Relaxed structures: YSc2In3Te6

In YSc2In3Te6, one In atom in 9 (site 2 of 2) was replaced by Cd, Tl or Pb. All runs used one cell of 36 atoms, in which the atoms and the lattice relaxed.

YSc2In3Te6 (C2/m), relaxed in SOGGA11 (VASP):
{"group": "C2/m", "cell": {"a": 7.311, "b": 12.523, "c": 8.182, "beta": 106.99}, "sites": [["In", "2d", 0, 0.5, 0.5], ["In", "4h", 0, 0.1606, 0.5], ["Sc", "4g", 0, 0.3322, 0], ["Te", "4i", 0.2271, 0.5, 0.2221], ["Te", "8j", 0.248, 0.1727, 0.2288], ["Y", "2a", 0, 0, 0]]}

YSc2In3Te6 (C2/m), relaxed in r2SCAN+rVV10 (our DFT code):
{"group": "C2/m", "cell": {"a": 7.411, "b": 12.761, "c": 8.259, "beta": 107.2}, "sites": [["In", "2d", 0, 0.5, 0.5], ["In", "4h", 0, 0.162, 0.5], ["Sc", "4g", 0, 0.3326, 0], ["Te", "4i", 0.2247, 0.5, 0.2124], ["Te", "8j", 0.2441, 0.1726, 0.2176], ["Y", "2a", 0, 0, 0]]}

Cd substituting for In (site 2 of 2) in YSc2In3Te6 (C2/m), 1 in 9, relaxed in r2SCAN (our DFT code):
36
Lattice="1.2472 -6.4266 7.933 1.2472 6.4266 7.933 -9.914 0 7.9271" pbc="T T T"
Y 0.005 -0.012 0.035
In -1.193 -2.118 3.972
In -1.238 2.089 3.981
Te 0.014 -4.214 6.234
Te -3.746 -2.217 6.215
Te -7.383 0.038 6.236
Te -3.762 2.22 6.229
Te -0.029 4.215 6.236
Te 0.108 -0.008 6.279
Sc -2.473 -4.277 7.931
Y -2.473 0 7.931
Sc -2.473 4.279 7.931
Sc 1.254 -2.142 7.973
Te -1.2 -2.217 9.647
Te -5.054 -0.008 9.583
Te -1.184 2.22 9.633
In -3.753 -2.118 11.89
In -7.43 -0.04 11.895
In 0.055 0.029 11.911
In -3.708 2.089 11.881
Te -6.266 -2.257 14.149
Te -6.23 2.214 14.122
Te -2.367 0 14.182
Y -4.951 -0.012 15.827
Sc -8.657 2.151 15.847
Sc -4.953 4.284 15.822
Sc -4.956 -4.276 15.875
Te -0.084 0 17.546
Te -7.384 -4.212 17.601
Te -3.67 -2.212 17.56
Te -7.478 0.038 17.554
Te -3.713 2.213 17.561
Te -7.347 4.17 17.573
In -6.183 -2.048 19.828
In -2.507 0.029 19.817
Cd -6.183 2.112 19.828

Cd substituting for In (site 2 of 2) in YSc2In3Te6 (C2/m), 1 in 9, relaxed in PBEsol (our DFT code):
36
Lattice="1.225 -6.2849 7.8111 1.225 6.2849 7.8111 -9.7044 0 7.8001" pbc="T T T"
Y 0.006 -0.018 0.047
In -1.165 -2.058 3.908
In -1.215 2.026 3.924
Te 0.027 -4.121 6.109
Te -3.663 -2.167 6.073
Te -7.229 0.05 6.104
Te 0.114 -0.013 6.148
Te -3.685 2.173 6.096
Te -0.026 4.127 6.099
Sc -2.418 -4.178 7.807
Y -2.418 0 7.807
Sc -2.418 4.178 7.807
Te -1.174 -2.167 9.542
Te -4.951 -0.013 9.467
Te -1.151 2.173 9.519
In -3.671 -2.058 11.706
In -7.27 -0.042 11.707
In 0.06 0.029 11.722
In -3.621 2.026 11.691
Te -6.137 -2.222 13.889
Te -2.303 0 13.924
Te -6.093 2.165 13.852
Sc -4.847 -4.176 15.639
Y -4.842 -0.018 15.568
Sc -8.469 2.109 15.587
Sc -4.846 4.188 15.564
Sc -8.47 -2.097 15.662
Te -3.586 -2.158 17.327
Te -7.311 0.05 17.311
Te -0.083 0 17.313
Te -3.638 2.164 17.317
Te -7.179 4.062 17.337
Te -7.222 -4.119 17.374
In -6.045 -1.984 19.519
In -2.446 0.029 19.515
Cd -6.045 2.061 19.519

Cd substituting for In (site 2 of 2) in YSc2In3Te6 (C2/m), 1 in 9, relaxed in SOGGA11 (VASP):
36
Lattice="1.2268 -6.2652 7.8032 1.2268 6.2652 7.8032 -9.6942 0 7.7883" pbc="T T T"
Y 0.007 -0.014 0.041
In -1.173 -2.033 3.896
In -1.212 2.012 3.923
Te 0.032 -4.101 6.029
Te -3.656 -2.162 5.994
Te -7.223 0.056 6.02
Te -3.685 2.166 6.022
Te -0.022 4.114 6.022
Te 0.121 -0.017 6.084
Sc -2.414 -4.165 7.798
Y -2.414 -0.002 7.798
Sc -2.414 4.163 7.798
Sc 1.237 -2.09 7.864
Te -4.948 -0.017 9.512
Te -1.171 -2.162 9.602
Te -1.143 2.166 9.574
In -3.642 -6.248 11.69
In -3.654 -2.033 11.701
In -7.261 -0.034 11.692
In 0.041 0.017 11.71
In -3.616 2.012 11.674
Te -6.128 -2.209 13.804
Te -6.086 2.155 13.768
Te -2.299 -0.001 13.854
Sc -4.837 4.175 15.535
Sc -4.837 -4.16 15.621
Y -4.834 -0.014 15.556
Sc -8.458 2.105 15.567
Te -0.075 -0.001 17.349
Te -7.209 -4.11 17.42
Te -3.578 -2.151 17.378
Te -7.298 0.056 17.364
Te -3.632 2.164 17.37
Te -7.166 4.056 17.384
In -6.034 -1.998 19.496
Cd -6.034 2.04 19.496

Cd substituting for In (site 2 of 2) in YSc2In3Te6 (C2/m), 1 in 9, relaxed in r2SCAN+rVV10 (our DFT code):
36
Lattice="1.2385 -6.3738 7.868 1.2385 6.3738 7.868 -9.8361 0 7.8608" pbc="T T T"
Y 0.006 -0.014 0.037
In -1.185 -2.093 3.939
In -1.23 2.065 3.95
Te -3.716 -2.198 6.14
Te 0.019 -4.18 6.162
Te -7.327 0.042 6.161
Te 0.109 -0.009 6.21
Te -3.733 2.202 6.156
Te -0.028 4.181 6.162
Sc -2.453 -4.24 7.866
Y -2.453 0 7.866
Sc -2.453 4.241 7.866
Te -5.015 -0.009 9.521
Te -1.19 -2.198 9.591
Te -1.173 2.202 9.575
In -3.721 -2.093 11.792
In -7.371 -0.039 11.796
In 0.053 0.027 11.812
In -3.677 2.065 11.781
Te -6.217 -2.241 14.009
Te -2.347 0 14.047
Te -6.18 2.195 13.982
Sc -4.917 -4.239 15.745
Y -4.912 -0.014 15.694
Sc -8.587 2.135 15.715
Sc -4.915 4.249 15.689
Sc -8.589 -2.125 15.771
Te -3.64 -2.193 17.437
Te -7.415 0.042 17.431
Te -0.083 0 17.42
Te -3.687 2.194 17.437
Te -7.324 -4.179 17.478
Te -7.287 4.133 17.451
In -6.133 -2.029 19.664
In -2.482 0.027 19.655
Cd -6.133 2.088 19.664

Cd substituting for In (site 2 of 2) in YSc2In3Te6 (C2/m), 1 in 9, relaxed in HSE06 (our DFT code):
36
Lattice="1.2323 -6.4131 7.9996 1.2323 6.4131 7.9996 -9.8832 0 8.0074" pbc="T T T"
Y 0.004 -0.009 0.037
In -1.189 -2.107 4.008
In -1.24 2.08 4.022
Te -0.011 -4.202 6.324
Te -3.743 -2.214 6.29
Te -7.356 0.037 6.328
Te -3.761 2.217 6.31
Te -0.044 4.207 6.311
Te 0.099 -0.009 6.352
Sc -2.473 -4.267 8.002
Sc 1.236 -2.144 8.04
Y -2.473 -0.001 8.002
Sc -2.473 4.27 8.002
Te -1.202 -2.214 9.714
Te -5.045 -0.009 9.652
Te -1.185 2.217 9.694
In -3.757 -2.107 11.997
In -7.414 -0.051 12.006
In 0.043 0.03 12.01
In -3.706 2.079 11.982
Te -6.263 -2.256 14.31
Te -2.375 -0.001 14.325
Te -6.23 2.211 14.269
Sc -4.955 -4.265 16.019
Y -4.95 -0.009 15.967
Sc -8.642 2.148 15.992
Sc -4.949 4.269 15.964
Te -7.366 -4.202 17.743
Te -3.669 -2.207 17.693
Te -7.473 0.037 17.683
Te -0.107 -0.001 17.678
Te -3.703 2.211 17.68
Te -7.333 4.157 17.702
In -6.182 -2.026 20.005
In -2.524 0.03 19.994
Cd -6.182 2.097 20.005

Tl substituting for In (site 2 of 2) in YSc2In3Te6 (C2/m), 1 in 9, relaxed in r2SCAN (our DFT code):
36
Lattice="1.2596 -6.4391 7.969 1.2596 6.4391 7.969 -9.9482 0 7.9532" pbc="T T T"
In -1.237 -2.094 3.973
In -4.968 0 3.98
In -1.239 2.094 3.978
Te -0.047 -4.211 6.267
Te -3.761 -2.221 6.25
Te -7.352 -0.013 6.299
Te 0.103 -0.001 6.29
Te -3.762 2.223 6.256
Te -0.029 4.218 6.251
Sc -2.476 -4.285 7.964
Sc 1.257 -2.155 7.968
Y -2.476 -0.001 7.964
Sc 1.255 2.155 7.962
Sc -2.476 4.286 7.964
Te -5.055 -0.001 9.638
Te -1.192 -2.221 9.677
Te -1.191 2.223 9.671
In -7.45 -0.01 11.94
In 0.016 0 11.948
In -3.714 2.094 11.949
In -3.715 -2.094 11.955
Te -6.225 -2.206 14.237
Te -6.237 2.221 14.215
Te -2.372 -0.002 14.26
Sc -4.948 -4.284 15.935
Y -4.949 0.007 15.938
Y 2.516 0.007 15.928
Sc -4.95 4.284 15.929
Te -7.404 -4.218 17.635
Te -3.664 -2.221 17.646
Te -7.548 -0.013 17.582
Te -0.062 -0.002 17.606
Te -3.646 2.228 17.629
Te -7.416 4.233 17.613
In -6.191 -2.1 19.909
Tl -6.191 2.079 19.909

Tl substituting for In (site 2 of 2) in YSc2In3Te6 (C2/m), 1 in 9, relaxed in PBEsol (our DFT code):
36
Lattice="1.2427 -6.297 7.8433 1.2427 6.297 7.8433 -9.7478 0 7.8171" pbc="T T T"
In -1.21 -2.028 3.91
In -4.868 -0.002 3.911
In -1.21 2.029 3.912
Te -0.044 -4.118 6.123
Te -3.681 -2.174 6.109
Te -3.682 2.175 6.111
Te -0.022 4.122 6.113
Te -7.196 -0.017 6.16
Te 0.113 0 6.16
Sc -2.421 -4.186 7.835
Sc 1.238 -2.116 7.839
Y -2.421 0 7.835
Sc 1.239 2.114 7.842
Sc -2.421 4.186 7.835
Te -4.955 0 9.509
Te -1.16 -2.174 9.56
Te -1.16 2.175 9.559
In -7.295 -0.005 11.743
In -3.632 -2.028 11.759
In 0.027 -0.002 11.758
In -3.631 2.029 11.757
Te -6.103 2.173 13.947
Te -6.09 -2.154 13.963
Te -2.308 -0.002 14
Sc -4.838 -4.183 15.671
Y -4.837 0.009 15.683
Y 2.481 0.009 15.672
Sc -4.837 4.181 15.674
Te -7.393 -0.017 17.326
Te -7.244 -4.124 17.382
Te -3.577 -2.175 17.4
Te -0.048 -0.002 17.356
Te -3.555 2.179 17.389
Te -7.257 4.143 17.367
In -6.052 -2.036 19.586
Tl -6.052 2.021 19.586

Tl substituting for In (site 2 of 2) in YSc2In3Te6 (C2/m), 1 in 9, relaxed in SOGGA11 (VASP):
36
Lattice="1.2466 -6.2748 7.8537 1.2466 6.2748 7.8537 -9.7369 0 7.821" pbc="T T T"
In -1.209 -2.013 3.913
In -4.861 -0.003 3.917
In -1.21 2.016 3.913
Te -3.675 -2.167 6.049
Te -0.066 -4.1 6.072
Te -7.174 -0.034 6.121
Te 0.116 0 6.106
Te -3.676 2.168 6.05
Te -0.022 4.104 6.051
Sc -2.415 -4.171 7.843
Sc 1.237 -2.116 7.842
Y -2.415 0.001 7.843
Sc 1.242 2.108 7.85
Sc -2.415 4.168 7.843
Te -4.763 -4.1 9.614
Te -1.154 -2.167 9.636
Te -4.945 0 9.579
Te -1.153 2.168 9.635
In -3.62 -2.013 11.772
In -7.283 -0.002 11.753
In 0.032 -0.003 11.769
In -3.619 2.016 11.773
Te -6.067 -2.128 13.927
Te -6.091 2.164 13.897
Te -2.297 -0.004 13.959
Sc -4.824 -4.167 15.689
Y -4.821 0.014 15.71
Y 2.485 0.014 15.683
Sc -4.82 4.159 15.697
Te -7.392 -0.034 17.385
Te -0.039 -0.004 17.435
Te -7.252 4.146 17.433
Te -7.229 -4.111 17.463
Te -3.56 -2.17 17.488
In -6.036 -2.025 19.607
Tl -6.036 2.012 19.607

Tl substituting for In (site 2 of 2) in YSc2In3Te6 (C2/m), 1 in 9, relaxed in r2SCAN+rVV10 (our DFT code):
36
Lattice="1.2526 -6.3876 7.9037 1.2526 6.3876 7.9037 -9.873 0 7.8848" pbc="T T T"
In -1.224 -2.07 3.941
In -4.932 -0.001 3.949
In -1.229 2.07 3.944
Te -0.046 -4.18 6.193
Te -3.731 -2.203 6.177
Te -7.295 -0.015 6.23
Te 0.105 0.001 6.221
Te -3.732 2.206 6.181
Te -0.026 4.184 6.178
Sc -2.456 -4.251 7.897
Sc 1.247 -2.141 7.9
Y -2.456 0 7.897
Sc 1.249 2.141 7.899
Sc -2.456 4.25 7.897
Te -1.181 -2.203 9.617
Te -5.017 0.001 9.573
Te -1.18 2.206 9.614
In -7.392 -0.008 11.84
In 0.021 -0.001 11.846
In -3.688 -2.07 11.853
In -3.683 2.07 11.851
Te -6.176 -2.187 14.095
Te -2.35 -0.002 14.123
Te -6.187 2.204 14.076
Sc -4.908 -4.247 15.799
Y -4.908 0.007 15.805
Y 2.501 0.007 15.797
Sc -4.907 4.246 15.798
Te -7.49 -0.015 17.449
Te -7.345 -4.184 17.507
Te -3.633 -2.203 17.52
Te -0.057 -0.002 17.479
Te -3.613 2.208 17.505
Te -7.356 4.201 17.488
In -6.14 -2.074 19.743
Tl -6.14 2.054 19.743

Tl substituting for In (site 2 of 2) in YSc2In3Te6 (C2/m), 1 in 9, relaxed in HSE06 (our DFT code):
36
Lattice="1.242 -6.4362 8.0862 1.242 6.4362 8.0862 -9.9122 0 8.0864" pbc="T T T"
In -1.239 -2.077 4.037
In -4.944 -0.004 4.047
In -1.239 2.078 4.042
Te -0.058 -4.206 6.389
Te -3.762 -2.226 6.386
Te -7.33 -0.007 6.428
Te 0.097 0 6.426
Te -3.763 2.227 6.388
Te -0.047 4.21 6.38
Sc -2.476 -4.285 8.086
Sc 1.24 -2.153 8.088
Y -2.476 0 8.086
Sc 1.239 2.154 8.083
Sc -2.476 4.284 8.086
Te -5.049 0 9.747
Te -1.19 -2.226 9.787
Te -1.189 2.227 9.785
In -3.713 -2.077 12.136
In -7.432 -0.003 12.129
In -0.008 -0.004 12.126
In -3.713 2.078 12.131
Te -6.229 -2.212 14.488
Te -2.382 -0.001 14.516
Te -6.236 2.223 14.474
Sc -4.949 -4.282 16.176
Y -4.95 0.005 16.184
Y 2.482 0.005 16.161
Sc -4.95 4.283 16.171
Te -7.534 -0.007 17.831
Te -0.086 -0.001 17.829
Te -7.386 -4.214 17.871
Te -3.663 -2.226 17.879
Te -3.652 2.231 17.87
Te -7.393 4.224 17.857
In -6.19 -2.096 20.216
Tl -6.19 2.077 20.216

Pb substituting for In (site 2 of 2) in YSc2In3Te6 (C2/m), 1 in 9, relaxed in r2SCAN (our DFT code):
36
Lattice="1.2597 -6.4419 7.8821 1.2597 6.4419 7.8821 -9.9544 0 7.8671" pbc="T T T"
In -1.292 -2.051 3.933
In -1.224 2.084 3.939
Te 0.003 -4.215 6.106
Te -7.385 0.019 6.113
Te -3.752 2.218 6.147
Te -3.777 -2.24 6.195
Te 0.118 0.005 6.235
Te -0.017 4.208 6.184
Sc -2.478 -4.294 7.877
Y -2.478 0 7.877
Sc 1.249 2.154 7.908
Sc -2.478 4.281 7.877
Te -5.074 0.005 9.52
Te -1.179 -2.24 9.56
Te -1.204 2.218 9.607
In -3.664 -2.051 11.821
In -0.045 -0.041 11.822
In -7.455 0.073 11.811
In -3.732 2.084 11.815
In -7.455 4.264 11.811
In -3.652 6.4 11.814
Te -6.246 -2.207 13.991
Te -2.395 0.01 14.122
Te -6.248 2.217 14.095
Sc -4.946 -4.287 15.728
Sc -8.693 -2.155 15.741
Y -4.963 0 15.785
Sc -4.959 4.287 15.762
Te -7.403 -4.225 17.408
Te -0.042 0.01 17.396
Te -3.68 -2.234 17.452
Te -7.525 0.019 17.508
Te -3.7 2.227 17.53
Te -7.406 4.235 17.512
Pb -6.196 2.105 19.693
Y -7.429 0 23.6

Pb substituting for In (site 2 of 2) in YSc2In3Te6 (C2/m), 1 in 9, relaxed in PBEsol (our DFT code):
36
Lattice="1.2392 -6.296 7.7754 1.2392 6.296 7.7754 -9.7458 0 7.7533" pbc="T T T"
In -1.261 -1.988 3.885
In -1.194 2.019 3.874
Te -0.011 -4.117 5.992
Te -7.209 0.004 6.012
Te -3.67 2.168 6.023
Te -3.696 -2.188 6.066
Te 0.121 0.006 6.113
Te -0.017 4.112 6.054
Sc -2.422 -4.19 7.768
Y -2.422 0.001 7.768
Sc 1.224 2.114 7.805
Sc -2.422 4.174 7.768
Te -4.966 0.006 9.423
Te -1.148 -2.188 9.47
Te -1.175 2.168 9.513
In -7.295 0.07 11.645
In -7.295 4.183 11.645
In -3.568 6.258 11.644
In -3.584 -1.988 11.651
In -0.037 -0.038 11.668
In -3.651 2.019 11.662
Te -6.1 -2.148 13.768
Te -2.333 0.007 13.896
Te -6.11 2.167 13.863
Sc -4.829 -4.182 15.506
Sc -8.505 -2.11 15.519
Sc -4.846 4.186 15.546
Y -4.851 0.001 15.573
Te -7.242 -4.129 17.202
Te -0.034 0.007 17.191
Te -3.589 -2.184 17.257
Te -7.381 0.004 17.277
Te -3.594 2.179 17.32
Te -7.252 4.148 17.297
Pb -6.056 2.035 19.42
Y -7.261 0.001 23.267

Pb substituting for In (site 2 of 2) in YSc2In3Te6 (C2/m), 1 in 9, relaxed in SOGGA11 (VASP):
36
Lattice="1.2497 -6.2826 7.7823 1.2497 6.2826 7.7823 -9.7439 0 7.7466" pbc="T T T"
In -1.262 -1.978 3.893
In -1.184 2.015 3.863
Te -0.043 -4.109 5.935
Te -3.698 -2.182 6.014
Te -7.185 -0.031 5.971
Te -3.664 2.163 5.956
Te -0.01 4.095 5.996
Te 0.127 0.014 6.054
Sc -2.415 -4.18 7.77
Sc -6.081 -2.11 7.79
Y -2.415 0.003 7.77
Sc 1.236 2.11 7.824
Sc -2.415 4.163 7.77
Te -1.131 -2.182 9.527
Te -4.957 0.014 9.486
Te -4.787 -4.109 9.606
Te -1.165 2.163 9.585
In -3.568 -1.978 11.648
In -7.287 0.079 11.644
In -7.287 4.177 11.644
In -3.562 6.24 11.645
In -0.018 -0.043 11.678
In -3.646 2.015 11.677
Te -6.066 -2.112 13.712
Te -6.094 2.163 13.819
Te -2.32 0.004 13.853
Sc -4.816 -4.173 15.499
Sc -8.493 -2.11 15.498
Y -4.831 0.006 15.594
Te -7.23 -4.119 17.251
Te -3.57 -2.188 17.328
Te -7.388 -0.031 17.316
Te -0.011 0.005 17.253
Te -7.258 4.171 17.358
Pb -6.037 2.031 19.426
Y -7.243 0.006 23.258

Pb substituting for In (site 2 of 2) in YSc2In3Te6 (C2/m), 1 in 9, relaxed in r2SCAN+rVV10 (our DFT code):
36
Lattice="1.2517 -6.3881 7.8231 1.2517 6.3881 7.8231 -9.8761 0 7.8058" pbc="T T T"
In -1.28 -2.03 3.907
In -1.213 2.062 3.903
Te -0.005 -4.181 6.043
Te -3.745 -2.219 6.122
Te -7.32 0.01 6.064
Te -3.722 2.198 6.08
Te -0.018 4.175 6.113
Te 0.115 0.005 6.165
Sc -2.458 -4.255 7.817
Y -2.458 0.001 7.817
Sc -2.458 4.241 7.817
Sc 1.238 2.139 7.853
Te -1.17 -2.219 9.513
Te -5.03 0.005 9.47
Te -1.193 2.198 9.555
In -3.635 -2.03 11.728
In -0.038 -0.039 11.735
In -7.396 0.073 11.72
In -3.702 2.062 11.732
In -7.396 4.237 11.72
In -3.625 6.349 11.722
Te -6.191 -2.185 13.87
Te -2.37 0.008 13.992
Te -6.195 2.199 13.967
Sc -4.902 -4.249 15.605
Sc -8.624 -2.139 15.621
Sc -4.915 4.249 15.643
Y -4.918 0 15.665
Te -7.345 -4.189 17.297
Te -3.645 -2.213 17.345
Te -0.042 0.008 17.288
Te -7.471 0.01 17.377
Te -3.659 2.207 17.415
Te -7.349 4.203 17.393
Pb -6.144 2.082 19.543
Y -7.369 0 23.422

Pb substituting for In (site 2 of 2) in YSc2In3Te6 (C2/m), 1 in 9, relaxed in HSE06 (our DFT code):
36
Lattice="1.2425 -6.4381 7.9569 1.2425 6.4381 7.9569 -9.916 0 7.9575" pbc="T T T"
In -1.294 -2.036 3.975
In -1.218 2.067 3.979
Te -0.005 -4.206 6.182
Te -7.361 0.027 6.204
Te -3.748 2.22 6.234
Te -3.777 -2.247 6.284
Te 0.116 0.004 6.333
Te -0.035 4.203 6.273
Sc -2.477 -4.287 7.957
Sc 1.243 -2.156 7.957
Y -2.477 -0.001 7.957
Sc 1.229 2.156 7.998
Sc -2.477 4.276 7.957
Te -1.177 -2.247 9.63
Te -5.07 0.004 9.581
Te -1.206 2.22 9.681
In -3.66 -2.036 11.939
In -0.066 -0.044 11.945
In -7.435 0.083 11.936
In -3.737 2.067 11.935
In -7.435 4.258 11.936
In -3.646 6.394 11.926
Te -6.251 -2.214 14.158
Te -2.402 0.014 14.292
Te -6.245 2.219 14.277
Sc -4.941 -4.282 15.873
Y -4.958 0.001 15.947
Sc -4.955 4.282 15.914
Te -0.067 0.014 17.536
Te -7.382 -4.219 17.551
Te -3.677 -2.235 17.598
Te -7.509 0.027 17.668
Te -3.706 2.232 17.689
Te -7.377 4.224 17.671
Pb -6.193 2.096 19.893
Y -7.427 0.001 23.839
